Relaxed structures: CaCrO4

Hydrostatic pressure was applied to CaCrO4. The atoms and the lattice relaxed at each pressure.

CaCrO4 (I41/amd), at 2.5 GPa, relaxed in PBEsol (VASP):
{"group": "I4_1/amd", "origin": 2, "cell": {"a": 7.142, "c": 6.18}, "sites": [["Ca", "4b", 0, 0.25, 0.375], ["Cr", "4a", 0, 0.25, 0.875], ["O", "16h", 0, 0.0677, 0.7133]]}

CaCrO4 (I41/amd), at 5 GPa, relaxed in PBEsol (VASP):
{"group": "I4_1/amd", "origin": 2, "cell": {"a": 7.074, "c": 6.141}, "sites": [["Ca", "4b", 0, 0.25, 0.375], ["Cr", "4a", 0, 0.25, 0.875], ["O", "16h", 0, 0.0664, 0.7126]]}

CaCrO4 (I41/amd), at 10 GPa, relaxed in PBEsol (VASP):
{"group": "I4_1/amd", "origin": 2, "cell": {"a": 6.966, "c": 6.07}, "sites": [["Ca", "4b", 0, 0.25, 0.375], ["Cr", "4a", 0, 0.25, 0.875], ["O", "16h", 0, 0.0643, 0.7113]]}
